Relaxed structures: NaLiSe

In NaLiSe, every Li atom was replaced by K or Ag. Each began in the structure of NaLiSe, and the atoms and the lattice relaxed within its symmetry.

NaLiSe (F-43m), relaxed in HSE06 (VASP):
{"group": "F-43m", "cell": {"a": 6.448}, "sites": [["Li", "4b", 0, 0, 0.5], ["Na", "4a", 0, 0, 0], ["Se", "4c", 0.25, 0.25, 0.25]]}

NaLiSe (F-43m), relaxed in WC (ABINIT):
{"group": "F-43m", "cell": {"a": 6.446}, "sites": [["Li", "4b", 0, 0, 0.5], ["Na", "4a", 0, 0, 0], ["Se", "4c", 0.25, 0.25, 0.25]]}

NaLiSe (F-43m), relaxed in r2SCAN+D3(BJ) (GPAW):
{"group": "F-43m", "cell": {"a": 6.399}, "sites": [["Li", "4b", 0, 0, 0.5], ["Na", "4a", 0, 0, 0], ["Se", "4c", 0.25, 0.25, 0.25]]}

NaKSe (F-43m), relaxed in HSE06 (VASP):
{"group": "F-43m", "cell": {"a": 7.312}, "sites": [["K", "4b", 0, 0, 0.5], ["Na", "4a", 0, 0, 0], ["Se", "4c", 0.25, 0.25, 0.25]]}

NaKSe (F-43m), relaxed in r2SCAN+D3(BJ) (GPAW):
{"group": "F-43m", "cell": {"a": 7.218}, "sites": [["K", "4b", 0, 0, 0.5], ["Na", "4a", 0, 0, 0], ["Se", "4c", 0.25, 0.25, 0.25]]}

NaAgSe (F-43m), relaxed in HSE06 (VASP):
{"group": "F-43m", "cell": {"a": 6.533}, "sites": [["Ag", "4b", 0, 0, 0.5], ["Na", "4a", 0, 0, 0], ["Se", "4c", 0.25, 0.25, 0.25]]}

NaAgSe (F-43m), relaxed in PBEsol (VASP):
{"group": "F-43m", "cell": {"a": 6.436}, "sites": [["Ag", "4b", 0, 0, 0.5], ["Na", "4a", 0, 0, 0], ["Se", "4c", 0.25, 0.25, 0.25]]}

NaAgSe (F-43m), relaxed in WC (ABINIT):
{"group": "F-43m", "cell": {"a": 6.452}, "sites": [["Ag", "4b", 0, 0, 0.5], ["Na", "4a", 0, 0, 0], ["Se", "4c", 0.25, 0.25, 0.25]]}

NaAgSe (F-43m), relaxed in r2SCAN+D3(BJ) (GPAW):
{"group": "F-43m", "cell": {"a": 6.451}, "sites": [["Ag", "4b", 0, 0, 0.5], ["Na", "4a", 0, 0, 0], ["Se", "4c", 0.25, 0.25, 0.25]]}
